Relaxed structures: Ga2Te5

In Ga2Te5, a fraction x of the Ga atoms was replaced by In. Every composition used one cell of 7 atoms with 2 of these sites, and the atoms and the lattice relaxed.

Ga2Te5 (I4/m), relaxed in vdW-DF-C09 (SIESTA):
{"group": "I4/m", "cell": {"a": 7.92, "c": 6.864}, "sites": [["Ga", "4d", 0, 0.5, 0.25], ["Te", "2a", 0, 0, 0], ["Te", "8h", 0.1679, 0.3012, 0.5]]}

InGaTe5 (I-4), relaxed in vdW-DF-C09 (SIESTA):
{"group": "I-4", "cell": {"a": 7.955, "c": 7.113}, "sites": [["Ga", "2c", 0, 0.5, 0.25], ["In", "2d", 0, 0.5, 0.75], ["Te", "2a", 0, 0, 0], ["Te", "8g", 0.1723, 0.2968, 0.4838]]}

In2Te5 (I4/m), relaxed in vdW-DF-C09 (SIESTA):
{"group": "I4/m", "cell": {"a": 8.008, "c": 7.335}, "sites": [["In", "4d", 0, 0.5, 0.25], ["Te", "2a", 0, 0, 0], ["Te", "8h", 0.1779, 0.2922, 0.5]]}
